Relaxed structures: PdPt5Ge3

In PdPt5Ge3, every Pt atom was replaced by Co, Ni or Ru. Each began in the structure of PdPt5Ge3, and the atoms and the lattice relaxed within its symmetry.

PdPt5Ge3 (Amm2), relaxed in PBEsol (our DFT code):
{"group": "Amm2", "cell": {"a": 3.535, "b": 11.558, "c": 6.675}, "sites": [["Ge", "2a", 0, 0, 0.0014], ["Ge", "4e", 0.5, 0.1681, 0.5008], ["Pd", "2a", 0, 0, 0.3871], ["Pt", "2b", 0.5, 0, 0.7229], ["Pt", "4d", 0, 0.1916, 0.8042], ["Pt", "4e", 0.5, 0.1367, 0.1393]]}

PdPt5Ge3 (Amm2), relaxed in LDA (Quantum ESPRESSO):
{"group": "Amm2", "cell": {"a": 3.497, "b": 11.481, "c": 6.636}, "sites": [["Ge", "2a", 0, 0, 0.0013], ["Ge", "4e", 0.5, 0.1681, 0.5006], ["Pd", "2a", 0, 0, 0.3861], ["Pt", "2b", 0.5, 0, 0.7214], ["Pt", "4d", 0, 0.1913, 0.8052], ["Pt", "4e", 0.5, 0.1373, 0.1398]]}

PdPt5Ge3 (Amm2), relaxed in HSE06 (our DFT code):
{"group": "Amm2", "cell": {"a": 3.601, "b": 11.526, "c": 6.614}, "sites": [["Ge", "2a", 0, 0, 0.0017], ["Ge", "4e", 0.5, 0.1684, 0.5019], ["Pd", "2a", 0, 0, 0.3918], ["Pt", "2b", 0.5, 0, 0.7283], ["Pt", "4d", 0, 0.1929, 0.7997], ["Pt", "4e", 0.5, 0.1346, 0.1376]]}

Co5PdGe3 (Amm2), spin-polarized, relaxed in r2SCAN (VASP) (doubtful):
{"group": "Amm2", "cell": {"a": 3.587, "b": 10.524, "c": 6.009}, "sites": [["Co", "2b", 0.5, 0, 0.7481], ["Co", "4d", 0, 0.2095, 0.8007], ["Co", "4e", 0.5, 0.1226, 0.126], ["Ge", "2a", 0, 0, 0.979], ["Ge", "4e", 0.5, 0.1701, 0.5082], ["Pd", "2a", 0, 0, 0.4032]]}

Co5PdGe3 (Amm2), spin-polarized, relaxed in HSE06 (our DFT code) (doubtful):
{"group": "Amm2", "cell": {"a": 3.713, "b": 10.552, "c": 6.088}, "sites": [["Co", "2b", 0.5, 0, 0.7702], ["Co", "4d", 0, 0.2017, 0.7789], ["Co", "4e", 0.5, 0.1205, 0.1206], ["Ge", "2a", 0, 0, 0.0035], ["Ge", "4e", 0.5, 0.1717, 0.4988], ["Pd", "2a", 0, 0, 0.4296]]}

Ni5PdGe3 (Amm2), relaxed in PBEsol (our DFT code):
{"group": "Amm2", "cell": {"a": 3.072, "b": 11.16, "c": 6.399}, "sites": [["Ge", "2a", 0, 0, 0.9936], ["Ge", "4e", 0.5, 0.1717, 0.5031], ["Ni", "2b", 0.5, 0, 0.7257], ["Ni", "4d", 0, 0.1909, 0.808], ["Ni", "4e", 0.5, 0.1395, 0.1363], ["Pd", "2a", 0, 0, 0.386]]}

Ni5PdGe3 (Amm2), relaxed in r2SCAN (VASP) (doubtful: it relaxed to a cell whose proportions differ from the given one's by over 8%):
{"group": "Amm2", "cell": {"a": 3.35, "b": 10.807, "c": 6.183}, "sites": [["Ge", "2a", 0, 0, 0.9917], ["Ge", "4e", 0.5, 0.1723, 0.5032], ["Ni", "2b", 0.5, 0, 0.7395], ["Ni", "4d", 0, 0.1971, 0.8023], ["Ni", "4e", 0.5, 0.1304, 0.129], ["Pd", "2a", 0, 0, 0.3997]]}

Ni5PdGe3 (Amm2), relaxed in HSE06 (our DFT code) (doubtful: it relaxed to a cell whose proportions differ from the given one's by over 8%):
{"group": "Amm2", "cell": {"a": 3.252, "b": 10.893, "c": 6.253}, "sites": [["Ge", "2a", 0, 0, 0.9926], ["Ge", "4e", 0.5, 0.1721, 0.5031], ["Ni", "2b", 0.5, 0, 0.7362], ["Ni", "4d", 0, 0.1958, 0.8032], ["Ni", "4e", 0.5, 0.1331, 0.1311], ["Pd", "2a", 0, 0, 0.3963]]}

PdRu5Ge3 (Amm2), unstable to distortion according to a learned potential, relaxed in LDA (Quantum ESPRESSO):
{"group": "Amm2", "cell": {"a": 3.774, "b": 10.975, "c": 6.062}, "sites": [["Ge", "2a", 0, 0, 0.9855], ["Ge", "4e", 0.5, 0.1717, 0.5069], ["Pd", "2a", 0, 0, 0.3999], ["Ru", "2b", 0.5, 0, 0.7393], ["Ru", "4d", 0, 0.2046, 0.8033], ["Ru", "4e", 0.5, 0.1245, 0.1274]]}

PdRu5Ge3 (Amm2), unstable to distortion according to a learned potential, relaxed in r2SCAN (VASP):
{"group": "Amm2", "cell": {"a": 3.833, "b": 11.101, "c": 6.129}, "sites": [["Ge", "2a", 0, 0, 0.9827], ["Ge", "4e", 0.5, 0.173, 0.5079], ["Pd", "2a", 0, 0, 0.3975], ["Ru", "2b", 0.5, 0, 0.7376], ["Ru", "4d", 0, 0.2039, 0.8042], ["Ru", "4e", 0.5, 0.1234, 0.129]]}

PdRu5Ge3 (Amm2), unstable to distortion according to a learned potential, relaxed in HSE06 (our DFT code):
{"group": "Amm2", "cell": {"a": 3.817, "b": 11.036, "c": 6.086}, "sites": [["Ge", "2a", 0, 0, 0.9808], ["Ge", "4e", 0.5, 0.1739, 0.5081], ["Pd", "2a", 0, 0, 0.3983], ["Ru", "2b", 0.5, 0, 0.7375], ["Ru", "4d", 0, 0.2042, 0.8043], ["Ru", "4e", 0.5, 0.1221, 0.1293]]}

PdRu5Ge3 (Amm2), held on the lattice of PdPt5Ge3, spin-polarized, relaxed in PBEsol (our DFT code):
{"group": "Amm2", "cell": {"a": 3.535, "b": 11.558, "c": 6.675}, "sites": [["Ge", "2a", 0, 0, 0.9982], ["Ge", "4e", 0.5, 0.1641, 0.4984], ["Pd", "2a", 0, 0, 0.3932], ["Ru", "2b", 0.5, 0, 0.7442], ["Ru", "4d", 0, 0.1979, 0.8094], ["Ru", "4e", 0.5, 0.1355, 0.1244]]}

PdRu5Ge3 (Amm2), held on the lattice of PdPt5Ge3, spin-polarized, relaxed in r2SCAN (VASP) (doubtful):
{"group": "Amm2", "cell": {"a": 3.634, "b": 11.563, "c": 6.614}, "sites": [["Ge", "2a", 0, 0, 0.9996], ["Ge", "4e", 0.5, 0.1626, 0.4982], ["Pd", "2a", 0, 0, 0.3912], ["Ru", "2b", 0.5, 0, 0.748], ["Ru", "4d", 0, 0.1996, 0.8112], ["Ru", "4e", 0.5, 0.1363, 0.1212]]}

PdRu5Ge3 (Amm2), held on the lattice of PdPt5Ge3, spin-polarized, relaxed in HSE06 (our DFT code) (doubtful):
{"group": "Amm2", "cell": {"a": 3.602, "b": 11.522, "c": 6.615}, "sites": [["Ge", "2a", 0, 0, 0.9999], ["Ge", "4e", 0.5, 0.1615, 0.4976], ["Pd", "2a", 0, 0, 0.3945], ["Ru", "2b", 0.5, 0, 0.7424], ["Ru", "4d", 0, 0.2049, 0.8084], ["Ru", "4e", 0.5, 0.1346, 0.1257]]}
